Relaxed structures: La2HgPbSi2

Films of La2HgPbSi2 with (010) faces were cut to different thicknesses. Each has the bulk's composition, and bare surfaces. Indices refer to the conventional cell of the ordered crystal (Imm2). On the tetragonal axes of the simpler crystal in which Hg and Pb aren't told apart, (010) is of the type {100}. The in-plane lattice was held at the bulk's, and all atoms relaxed.

The (010) surface of La2HgPbSi2 (Imm2), 4.6 Å film, relaxed in PBEsol (Quantum ESPRESSO):
12
Lattice="15.1442 0 0 0 4.3772 0 0 0 15.2825" pbc="T T F"
Pb 4.83 0 6.174
La 12.655 0 6.336
La 2.307 2.189 6.415
Si 10.663 2.189 6.915
Si 14.459 2.189 7.26
Hg 8.09 2.189 7.412
Hg 0.518 0 7.87
Si 6.887 0 8.023
Si 3.091 0 8.367
La 9.879 0 8.867
La 5.083 2.189 8.947
Pb 12.402 2.189 9.109

The (010) surface of La2HgPbSi2 (Imm2), 6.8 Å film, relaxed in PBEsol (Quantum ESPRESSO):
18
Lattice="15.1442 0 0 0 4.3772 0 0 0 17.5649" pbc="T T F"
Pb 4.414 0 6.294
Si 10.846 2.189 6.404
La 13.071 0 6.634
La 1.952 2.189 6.819
Hg 8.275 2.189 6.993
Si 6.938 0 7.49
Hg 0.567 0 8.782
Si 3.087 0 8.782
La 9.729 0 8.782
La 5.328 2.189 8.782
Pb 12.009 2.189 8.782
Si 14.585 2.189 8.782
Si 6.938 0 10.075
Hg 8.275 2.189 10.572
La 1.952 2.189 10.746
La 13.071 0 10.931
Si 10.846 2.189 11.161
Pb 4.414 0 11.271

The (010) surface of La2HgPbSi2 (Imm2), 9.1 Å film, relaxed in PBEsol (Quantum ESPRESSO):
24
Lattice="15.1442 0 0 0 4.3772 0 0 0 19.8474" pbc="T T F"
Pb 4.502 0 6.089
Si 10.824 2.189 6.628
La 12.984 0 6.713
La 2.06 2.189 6.766
Hg 8.265 2.189 6.824
Si 6.963 0 7.153
Si 14.62 2.189 8.14
Si 3.054 0 8.524
La 5.532 2.189 8.646
La 9.522 0 8.857
Pb 12.05 2.189 8.985
Hg 0.488 0 9.097
Hg 8.06 2.189 10.75
Pb 4.478 0 10.862
La 1.95 2.189 10.99
La 13.104 0 11.201
Si 10.626 2.189 11.323
Si 7.048 0 11.708
Si 14.535 2.189 12.694
Hg 0.693 0 13.023
La 9.632 0 13.081
La 5.412 2.189 13.135
Si 3.252 0 13.219
Pb 12.075 2.189 13.759
